Relaxed structures: BaCrSb2

A uniaxial stress strained BaCrSb2 along [100]. Positive strain is tensile. The atoms and the rest of the lattice relaxed, so that the only stress is the imposed one.

BaCrSb2 (I4/mmm), spin-polarized, unstable to distortion according to a learned potential, relaxed in PBE (VASP):
{"group": "I4/mmm", "cell": {"a": 4.4, "c": 25.002}, "sites": [["Ba", "4e", 0, 0, 0.1158], ["Cr", "4d", 0, 0.5, 0.25], ["Sb", "4c", 0, 0.5, 0], ["Sb", "4e", 0, 0, 0.3159]]}

BaCrSb2 (I4/mmm), -1.2% uniaxial strain along [100], spin-polarized, relaxed in PBE (VASP):
{"group": "Immm", "cell": {"a": 4.347, "b": 4.418, "c": 25.102}, "sites": [["Ba", "4i", 0, 0, 0.1157], ["Cr", "4j", 0, 0.5, 0.2505], ["Sb", "2b", 0, 0.5, 0.5], ["Sb", "2d", 0, 0.5, 0], ["Sb", "4i", 0, 0, 0.3161]]}

BaCrSb2 (I4/mmm), +1.2% uniaxial strain along [100], spin-polarized, relaxed in PBE (VASP):
{"group": "Immm", "cell": {"a": 4.385, "b": 4.453, "c": 24.882}, "sites": [["Ba", "4j", 0, 0.5, 0.3839], ["Cr", "4i", 0, 0, 0.2495], ["Sb", "2a", 0, 0, 0], ["Sb", "2c", 0, 0, 0.5], ["Sb", "4j", 0, 0.5, 0.1842]]}

BaCrSb2 (I4/mmm), +2.4% uniaxial strain along [100], spin-polarized, relaxed in PBE (VASP):
{"group": "Immm", "cell": {"a": 4.381, "b": 4.506, "c": 24.715}, "sites": [["Ba", "4i", 0, 0, 0.1165], ["Cr", "4j", 0, 0.5, 0.251], ["Sb", "2b", 0, 0.5, 0.5], ["Sb", "2d", 0, 0.5, 0], ["Sb", "4i", 0, 0, 0.3154]]}

BaCrSb2 (I4/mmm), +2.4% uniaxial strain along [100], other dimensions held, spin-polarized, relaxed in PBE (VASP):
{"group": "Immm", "cell": {"a": 4.4, "b": 4.506, "c": 25.0}, "sites": [["Ba", "4j", 0, 0.5, 0.1163], ["Cr", "4i", 0, 0, 0.2508], ["Sb", "2a", 0, 0, 0], ["Sb", "2c", 0, 0, 0.5], ["Sb", "4j", 0, 0.5, 0.3151]]}
